Crystal record: Fe5Li (P4/mmm)

This crystal was built from Ni5Cu (P4/mmm) by replacing Cu by Ag, then replacing Ag by Li, then replacing Ni by Fe.

How was it computed?
The geometry is from r2SCAN (our DFT code, 500 eV cutoff) under symmetry constraints. Values from the hybrid HSE06 (our DFT code) follow a separate relaxation.

Computing times, on virtual CPUs of a shared AMD EPYC server
Method | k-points | One run
r2SCAN (our DFT code) | 16×16×4 | 2 min on 1 CPU
r2SCAN (our DFT code, second run) | 16×16×4 | 72 s on 1 CPU
HSEsol (our DFT code) | 13×13×3 | 49 s on 8 CPUs
HSE06 (our DFT code) | 13×13×3 | 38 s on 8 CPUs
PBEsol+DMFT (w2dynamics) | 22×22×4 | not given
One run is the wall time to compute the 6-atom cell from scratch, at fixed geometry with those k-points, plus any analysis of its bands, orbitals and charges, which differs between methods. DMFT's k-points and times are for primitive cells, which can have fewer atoms, and one run covers its bands and all the iterations of its loop.

r2SCAN tends to overstate a metal's moments. HSE06 tends to make a metal's bands too wide and its moments too large, so a GGA is often nearer to measurement. The density of states is a broadened average over interpolated bands, and can be 20% or more from the value at the Fermi level itself. Bulk Fe5Li was computed with parallel spins. At its relaxed geometry under PBEsol, the lower of two antiparallel starts ends within 15 meV per magnetic atom, so the true order is left open. That test may not hold for r2SCAN, which finds much larger moments.

Where are the atoms?
The crystal is tetragonal (P4/mmm). Its primitive cell in JSON:
{"lattice_angstrom": [[2.4445, 0.0, 0.0], [0.0, 2.4445, 0.0], [0.0, 0.0, 12.5025]], "species": ["Fe", "Fe", "Fe", "Fe", "Fe", "Li"], "fractional": [[0.0, 0.0, 0.0], [0.0, 0.0, 0.3195], [0.0, 0.0, 0.6805], [0.5, 0.5, 0.162], [0.5, 0.5, 0.838], [0.5, 0.5, 0.5]]}

What does the calculation predict?
Property | r2SCAN | HSE06
Formation energy (eV/atom) | 0.149 | 0.094
Spin moment per atom (μB) | 2.26 | 2.46
Volume per atom (Å³) | 12.45 | 13.21
Density of states at E_F (states/eV per atom) | 0.59 | 0.46

It has no band gap in r2SCAN, and the states at the Fermi level are mainly Fe d. It has none in HSEsol or HSE06 either. All-electron PBEsol in the program FLEUR disagrees on the density of states at E_F, giving 0.83 states/eV per atom. PBEsol+SOC in the program VASP disagrees on the density of states at E_F, giving 0.83 states/eV per atom. Dynamical mean-field theory (PBEsol+DMFT in w2dynamics; U = 6.6 eV and J = 0.82 eV on Fe d) describes the paramagnet at 600 K. Such results depend on U and J. The paramagnet is a bad metal, in which d electrons of Fe scatter too strongly to form quasiparticles, so it has no mass enhancement. It has unscreened d moments of up to 2.0 μB.

What is known of its stability?
At 0 K, r2SCAN finds no imaginary vibration at the zone centre, though HSE06 finds it unstable, with imaginary vibration at the zone centre (down to 42i cm⁻¹). In r2SCAN it is unstable against its elements.